Computed properties of SnPb3Se2S2 (Pmm2)

This crystal was built from SnGe3Te4 (Pm; itself made from GeTe by substitution) by replacing Te by S, then making a 1 + 1 superlattice of S and Se (001) planes (on the ordered crystal's own axes), then replacing Ge by Pb.

How was it computed?
We optimised the atoms and lattice with plane-wave PBEsol in VASP, keeping the symmetry. For comparison we relaxed it with the machine-learned potential SevenNet-0.

Computing times, on virtual CPUs of a shared Intel Xeon server
Method | k-points | One run
PBEsol (VASP) | 6×5×3 | not given
r2SCAN (GPAW) | 6×5×3 | 3.2 min on 8 CPUs
HSEsol (VASP) | 4×3×2 | not given
SevenNet-0 | n/a | under 1 s on 1 CPU
One run is the wall time to compute the 8-atom cell from scratch, at fixed geometry with those k-points, plus any analysis of its bands, orbitals and charges, which differs between methods.

The formation energy's elemental references include the S8 molecule.

Where are the atoms?
Orthorhombic, Pmm2 (No. 25), with a = 4.216 Å, b = 8.435 Å, c = 6.013 Å
Pb 2h (1/2, 0.250, 0.991), 1a (0, 0, 0.502)
Sn 1b (0, 1/2, 0.513)
Se 2h (1/2, 0.256, 0.492)
S 1b (0, 1/2, 0.957), 1a (0, 0, 0.980)

Sn has 2 S at 2.68 to 3.34 and 4 Se at 2.95 Å.

What is known of its stability?
At 0 K, SevenNet-0 finds a vibration that is very soft or unstable.

What does the calculation predict?
Property | Method and value
Formation energy (eV/atom) | PBEsol gives −0.513, SevenNet-0 gives −0.522
Volume per atom (Å³) | PBEsol gives 26.73, SevenNet-0 gives 28.47
Bulk modulus (GPa) | SevenNet-0 gives 34

It has no band gap in PBEsol.